Computed properties of Ce2AgAuGe2 (P3m1)

Ce2AgAuGe2 was built from CeAgGe (P63mc) by making a 1 + 1 superlattice of Ag and Au (0001) planes.

How was it computed?
Structure relaxed by PBEsol in the program VASP. Also run on that structure: PBEsol+SOC (VASP) and MVS (VASP). Relaxed separately: the machine-learned potential PET-OMat-S.

Computing times, on virtual CPUs of a shared Intel Xeon server
Method | k-points | One run
PBEsol (VASP) | 10×10×5 | not given
PBEsol+SOC (VASP) | 10×10×5 | not given
r2SCAN (GPAW) | 10×10×5 | 5.6 min on 8 CPUs
MVS (VASP) | 10×10×5 | not given
HSE06 (VASP) | 6×6×3 | not given
PET-OMat-S | n/a | under 1 s on 1 CPU
One run is the wall time to compute the 6-atom cell from scratch, at fixed geometry with those k-points, plus any analysis of its bands, orbitals and charges, which differs between methods.

MVS is the meta-GGA “made very simple”, a forerunner of SCAN. The density of states is a broadened average over interpolated bands, and can be 20% or more from the value at the Fermi level itself. The spins were started parallel, and another order may lie lower.

Where are the atoms?
The crystal is trigonal (P3m1). Its primitive cell in POSCAR format:
Ce2AgAuGe2
1.0
4.4594 0 0
-2.2297 3.8619 0
0 0 7.5067
Ge Au Ag Ce
2 1 1 2
Direct
0.3333 0.6667 0.7814
0.6667 0.3333 0.2868
0.3333 0.6667 0.2411
0.6667 0.3333 0.7451
0 0 0.014
0 0 0.5118

What does the calculation predict?
Property | Method and value
Formation energy (eV/atom) | PBEsol gives −0.605, PET-OMat-S gives −0.634
Spin moment per atom (μB) | PBEsol gives 0.33, PBEsol+SOC gives 0.32, MVS gives 0.34
Volume per atom (Å³) | PBEsol gives 21.55, PET-OMat-S gives 23.02
Bulk modulus (GPa) | PET-OMat-S gives 68
Density of states within 0.4 eV of E_F (states/eV per atom) | PBEsol+SOC gives 2.57, MVS gives 0.67

It has no band gap in PBEsol.

What is known of its stability?
At 0 K, PET-OMat-S finds no imaginary vibration in a supercell of 48 atoms.